Relaxed structures: AgCu2PS4

The amount of Hf in AgCu2PS4 was varied, by putting it in place of one Cu atom in cells of 32 and 16 atoms. In each cell the atoms and the lattice relaxed.

AgCu2PS4 (Pmn21), relaxed in PBEsol (our DFT code):
{"group": "Pmn2_1", "cell": {"a": 7.515, "b": 6.232, "c": 6.12}, "sites": [["Ag", "2a", 0, 0.1461, 0.9965], ["Cu", "4b", 0.2479, 0.3203, 0.4954], ["P", "2a", 0, 0.8147, 0.5043], ["S", "2a", 0, 0.1381, 0.594], ["S", "2a", 0, 0.7822, 0.1652], ["S", "4b", 0.225, 0.6609, 0.6287]]}

AgCu2PS4 (Pmn21), relaxed in rev-vdW-DF2 (CP2K):
{"group": "Pmn2_1", "cell": {"a": 7.676, "b": 6.316, "c": 6.224}, "sites": [["Ag", "2a", 0, 0.1445, 0.9999], ["Cu", "4b", 0.2458, 0.3153, 0.4939], ["P", "2a", 0, 0.8117, 0.5041], ["S", "2a", 0, 0.133, 0.5934], ["S", "2a", 0, 0.7752, 0.1687], ["S", "4b", 0.2219, 0.6597, 0.6272]]}

Hf substituting for Cu in AgCu2PS4 (Pmn21), 12.5% Hf, relaxed in PBEsol (our DFT code):
32
Lattice="-0.1439 -6.2486 -6.5336 -0.1858 6.0282 -6.3181 7.3176 -0.1342 -6.2286" pbc="T T T"
S 6.95 -1.393 -16.787
P 6.771 0.569 -16.075
S 5.352 -2.122 -13.4
S 3.609 0.808 -13.257
Cu 5.275 -4.351 -12.934
P 3.63 -1.181 -12.661
Ag 6.935 4.786 -12.727
Cu 5.515 1.92 -12.469
S 1.097 1.792 -10.769
S 5.332 -4.448 -10.661
S 3.593 -1.338 -10.573
S 5.578 1.837 -10.198
S 3.301 4.25 -9.768
Cu 5.41 -2.375 -9.703
Cu 1.61 -2.071 -9.742
Ag 3.045 0.93 -9.561
Ag 3.47 -5.638 -9.416
Cu 5.387 3.892 -9.105
Hf 1.257 3.515 -8.937
S -0.137 -5.028 -7.65
S 1.817 -2.049 -7.491
S 5.126 -2.253 -7.439
S 0.085 1.766 -7.444
S 3.604 0.813 -7.186
Cu 1.772 -4.172 -6.712
S 1.992 3.991 -6.586
P 3.527 -1.22 -6.495
Ag 0.087 -0.558 -6.461
Cu 1.884 1.73 -6.075
S -0.057 -0.965 -3.93
S 1.711 1.941 -3.86
P -0.047 1.076 -3.199

Hf substituting for Cu in AgCu2PS4 (Pmn21), 12.5% Hf, relaxed in r2SCAN (VASP):
32
Lattice="-0.1971 -6.2635 -6.6304 -0.2124 5.996 -6.368 7.457 -0.141 -6.2581" pbc="T T T"
S 7.047 -1.43 -16.909
P 6.855 0.529 -16.231
S 5.36 -2.154 -13.513
S 3.642 0.763 -13.37
Cu 5.337 -4.441 -13.089
P 3.649 -1.213 -12.792
Ag 6.771 4.72 -12.703
Cu 5.582 1.909 -12.547
S 1.054 1.752 -10.868
S 5.451 -4.499 -10.787
S 3.624 -1.389 -10.719
S 5.759 1.742 -10.238
Cu 1.606 -2.107 -9.866
S 3.405 4.127 -9.851
Cu 5.459 -2.397 -9.819
Ag 3.526 -5.691 -9.553
Ag 3.042 0.879 -9.639
Cu 5.507 3.847 -9.145
Hf 1.348 3.457 -9.006
S -0.157 -5.094 -7.781
S 1.768 -2.034 -7.594
S 5.061 -2.261 -7.545
S 0.065 1.896 -7.453
S 3.634 0.806 -7.236
Cu 1.767 -4.183 -6.803
P 3.484 -1.243 -6.614
Ag -0.008 -0.514 -6.578
S 2.045 4.11 -6.647
Cu 1.916 1.82 -6.152
S -0.033 -1.016 -3.898
S 1.737 1.884 -3.899
P -0.007 1.028 -3.221

Hf substituting for Cu in AgCu2PS4 (Pmn21), 12.5% Hf, relaxed in HSE06 (our DFT code):
32
Lattice="-0.1384 -6.311 -6.6607 -0.1761 6.084 -6.4369 7.5413 -0.1341 -6.3622" pbc="T T T"
S 7.197 -1.346 -17.055
P 7.054 0.621 -16.417
S 5.439 -2.149 -13.615
S 3.743 0.751 -13.516
Cu 5.442 -4.469 -13.191
P 3.737 -1.208 -12.911
Ag 6.96 4.856 -12.873
Cu 5.724 1.971 -12.741
S 3.706 -1.367 -10.85
S 1.145 1.816 -10.928
S 5.582 -4.526 -10.84
S 5.885 1.813 -10.4
Cu 5.535 -2.386 -9.899
Cu 1.689 -2.099 -9.93
S 3.44 4.182 -9.926
Ag 3.223 0.913 -9.759
Ag 3.61 -5.737 -9.658
Cu 5.591 3.929 -9.261
Hf 1.382 3.566 -9.095
S -0.108 -5.093 -7.858
S 0.092 1.863 -7.652
S 5.185 -2.243 -7.599
S 1.893 -2.032 -7.629
S 3.691 0.795 -7.324
Cu 1.865 -4.214 -6.895
P 3.602 -1.227 -6.654
S 2.067 4.129 -6.718
Ag 0.055 -0.573 -6.645
Cu 1.929 1.794 -6.246
S 1.741 1.906 -3.954
S -0.02 -0.953 -3.92
P 0.005 1.069 -3.256

Hf substituting for Cu in AgCu2PS4 (Pmn21), 12.5% Hf, relaxed in rev-vdW-DF2 (CP2K):
32
Lattice="-0.1853 -6.2962 -6.6558 -0.2143 6.0454 -6.4093 7.4913 -0.1412 -6.2968" pbc="T T T"
S 7.081 -1.41 -17.033
P 6.869 0.557 -16.292
S 5.426 -2.168 -13.582
S 3.689 0.791 -13.455
Cu 5.36 -4.482 -13.136
P 3.684 -1.214 -12.871
Ag 6.889 4.739 -12.853
Cu 5.634 1.919 -12.59
S 1.046 1.817 -10.922
S 5.446 -4.505 -10.826
S 3.653 -1.376 -10.768
S 5.749 1.785 -10.277
Cu 5.519 -2.372 -9.871
Cu 1.607 -2.047 -9.912
S 3.401 4.173 -9.947
Ag 3.066 0.896 -9.716
Ag 3.517 -5.722 -9.592
Cu 5.526 3.933 -9.206
Hf 1.339 3.524 -9.072
S -0.15 -5.111 -7.787
S 5.103 -2.298 -7.578
S 1.785 -2.061 -7.619
S 0.068 1.906 -7.541
S 3.653 0.802 -7.289
Cu 1.81 -4.241 -6.826
S 2.048 4.074 -6.696
P 3.52 -1.255 -6.613
Ag 0.027 -0.518 -6.585
Cu 1.9 1.737 -6.168
S -0.021 -1.011 -3.951
S 1.741 1.945 -3.908
P -0.017 1.059 -3.229

Hf substituting for Cu in AgCu2PS4 (Pmn21), 25% Hf, relaxed in PBEsol (our DFT code):
16
Lattice="0.0326 0.1754 6.0225 0.7556 6.631 0.1686 -7.6635 -0.8365 -0.0188" pbc="T T T"
Cu -1.448 2.028 0.207
S -3.452 5.046 2.119
S -5.498 1.768 2.308
S -0.218 5.446 2.344
S -1.257 1.994 2.44
Hf -5.659 4.219 2.923
P -7.037 0.403 3.102
Ag -3.312 0.612 3.154
Cu -1.721 4.039 3.209
S -7.18 0.667 5.206
S -5.181 3.738 5.188
S -1.621 4.294 5.424
S -3.242 0.921 5.63
P -3.226 5.575 5.99
Ag 0.485 5.696 6.021
Cu -5.37 1.661 6.059

Hf substituting for Cu in AgCu2PS4 (Pmn21), 25% Hf, relaxed in r2SCAN (VASP):
16
Lattice="0.0359 0.2385 6.0956 0.8684 6.7338 0.2369 -7.7708 -0.9674 -0.0275" pbc="T T T"
Cu -1.415 1.947 0.24
S -3.471 4.988 2.139
S -5.527 1.698 2.364
S -1.157 2.097 2.491
S -0.154 5.555 2.463
Hf -5.688 4.172 2.949
P -7.087 0.367 3.17
Ag -3.199 0.632 3.192
Cu -1.687 4.138 3.306
S -5.275 3.808 5.23
S -7.195 0.661 5.251
S -1.637 4.326 5.538
S -3.277 0.867 5.744
Cu -5.41 1.746 6.147
P -3.168 5.639 6.133
Ag 0.485 5.871 6.172

Hf substituting for Cu in AgCu2PS4 (Pmn21), 25% Hf, relaxed in HSE06 (our DFT code):
16
Lattice="0.0483 0.2068 6.1597 0.7481 6.7442 0.2057 -7.8119 -0.8246 -0.0431" pbc="T T T"
Cu -1.473 1.98 0.209
S -3.534 5.096 2.168
S -5.625 1.83 2.366
S -1.193 2.048 2.487
S -0.199 5.517 2.453
Hf -5.793 4.309 2.972
P -7.159 0.492 3.159
Ag -3.304 0.702 3.197
Cu -1.76 4.103 3.331
S -7.284 0.796 5.231
S -5.327 3.974 5.259
S -1.717 4.367 5.594
S -3.382 0.841 5.753
Cu -5.474 1.856 6.174
P -3.241 5.614 6.227
Ag 0.437 5.895 6.214

Hf substituting for Cu in AgCu2PS4 (Pmn21), 25% Hf, relaxed in rev-vdW-DF2 (CP2K):
16
Lattice="0.0249 0.2429 6.1261 0.8874 6.762 0.2403 -7.7817 -0.9921 -0.0135" pbc="T T T"
Cu -5.432 1.494 0.096
Cu -1.408 1.937 0.24
S -3.505 5.015 2.159
S -5.511 1.699 2.406
S -1.182 2.102 2.517
S -0.143 5.594 2.466
Hf -5.686 4.158 2.983
P -7.097 0.325 3.207
Ag -3.221 0.594 3.219
Cu -1.689 4.166 3.32
S -7.188 0.631 5.314
S -5.247 3.815 5.27
S -1.608 4.348 5.584
S -3.277 0.879 5.779
P -3.214 5.661 6.125
Ag 0.478 5.922 6.163
